BaPdSiGe2 (I4mm)

The starting structure is a calculated one from the Open Quantum Materials Database.

We optimised the atoms and lattice with plane-wave r2SCAN in our DFT code, keeping the symmetry. For comparison we relaxed it with PBEsol (our DFT code) and the machine-learned potential MACE-MPA-0.

Computing times, on virtual CPUs of a shared AMD EPYC server
Method | k-points | One run
r2SCAN (our DFT code) | 9×9×9 | 82 s on 1 CPU
r2SCAN (VASP) | 9×9×9 | not given
PBEsol (our DFT code) | 9×9×9 | 48 s on 1 CPU
v2-sregTM (VASP) | 9×9×9 | not given
r2SCAN+SOC (our DFT code) | 9×9×9 | 2.3 min on 1 CPU
HSE06 (our DFT code) | 9×9×9 | 61 s on 8 CPUs
MACE-MPA-0 | n/a | under 1 s on 1 CPU
One run is the wall time to compute the 5-atom cell from scratch, at fixed geometry with those k-points, plus any analysis of its bands, orbitals and charges, which differs between methods.

The density of states is a broadened average over interpolated bands, and can be 20% or more from the value at the Fermi level itself.

Property | r2SCAN | PBEsol | MACE-MPA-0
Formation energy (eV/atom) | −0.550 | −0.620 | −0.526
Volume per atom (Å³) | 21.08 | 20.43 | 21.67
Bulk modulus (GPa) | n/a | 84 | 65
Density of states at E_F (states/eV per atom) | 0.38 | 0.38 | n/a
Shear modulus (GPa) | n/a | 45 | 31
Debye temperature from elasticity (K) | n/a | 311 | 263
Highest phonon at Γ (cm⁻¹) | n/a | 283 | 256

It has no band gap in r2SCAN. It has none in HSE06 either.

At 0 K, PBEsol finds no imaginary vibration at the zone centre.

The crystal is tetragonal (I4mm). Its primitive cell in POSCAR format:
BaPdSiGe2
1.0
-4.5461 0 0
0 4.5461 0
2.273 -2.273 -5.1008
Si Ge Pd Ba
1 2 1 1
Direct
0.3921 0.3921 0.7842
0.7542 0.2542 0.5084
0.2542 0.7542 0.5084
0.6388 0.6388 0.2775
0.0005 0.0005 0.0009